Relaxed structures: Sr2IrNi2

In Sr2IrNi2, every Ir atom was replaced by Cu or Au. Each began in the structure of Sr2IrNi2, and the atoms and the lattice relaxed within its symmetry.

Sr2IrNi2 (Immm), relaxed in PBEsol (our DFT code):
{"group": "Immm", "cell": {"a": 4.297, "b": 5.047, "c": 9.266}, "sites": [["Ir", "2b", 0, 0.5, 0.5], ["Ni", "4g", 0, 0.2392, 0], ["Sr", "4i", 0, 0, 0.3057]]}

Sr2IrNi2 (Immm), relaxed in AM05 (VASP):
{"group": "Immm", "cell": {"a": 4.296, "b": 5.079, "c": 9.288}, "sites": [["Ir", "2b", 0, 0.5, 0.5], ["Ni", "4g", 0, 0.2369, 0], ["Sr", "4i", 0, 0, 0.3061]]}

Sr2IrNi2 (Immm), relaxed in BEEF-vdW (VASP):
{"group": "Immm", "cell": {"a": 4.403, "b": 5.233, "c": 9.362}, "sites": [["Ir", "2b", 0, 0.5, 0.5], ["Ni", "4g", 0, 0.2364, 0], ["Sr", "4i", 0, 0, 0.3058]]}

Sr2CuNi2 (Immm), relaxed in PBEsol (our DFT code):
{"group": "Immm", "cell": {"a": 4.292, "b": 5.142, "c": 9.109}, "sites": [["Cu", "2b", 0, 0.5, 0.5], ["Ni", "4g", 0, 0.2386, 0], ["Sr", "4i", 0, 0, 0.3084]]}

Sr2CuNi2 (Immm), relaxed in BEEF-vdW (VASP):
{"group": "Immm", "cell": {"a": 4.42, "b": 5.371, "c": 9.235}, "sites": [["Cu", "2b", 0, 0.5, 0.5], ["Ni", "4g", 0, 0.2361, 0], ["Sr", "4i", 0, 0, 0.3082]]}

Sr2AuNi2 (Immm), relaxed in PBEsol (our DFT code):
{"group": "Immm", "cell": {"a": 4.445, "b": 5.235, "c": 9.034}, "sites": [["Au", "2b", 0, 0.5, 0.5], ["Ni", "4g", 0, 0.262, 0], ["Sr", "4i", 0, 0, 0.302]]}

Sr2AuNi2 (Immm), relaxed in AM05 (VASP):
{"group": "Immm", "cell": {"a": 4.454, "b": 5.252, "c": 9.074}, "sites": [["Au", "2b", 0, 0.5, 0.5], ["Ni", "4g", 0, 0.2597, 0], ["Sr", "4i", 0, 0, 0.3027]]}

Sr2AuNi2 (Immm), relaxed in BEEF-vdW (VASP):
{"group": "Immm", "cell": {"a": 4.549, "b": 5.529, "c": 9.078}, "sites": [["Au", "2b", 0, 0.5, 0.5], ["Ni", "4g", 0, 0.2744, 0], ["Sr", "4i", 0, 0, 0.2997]]}
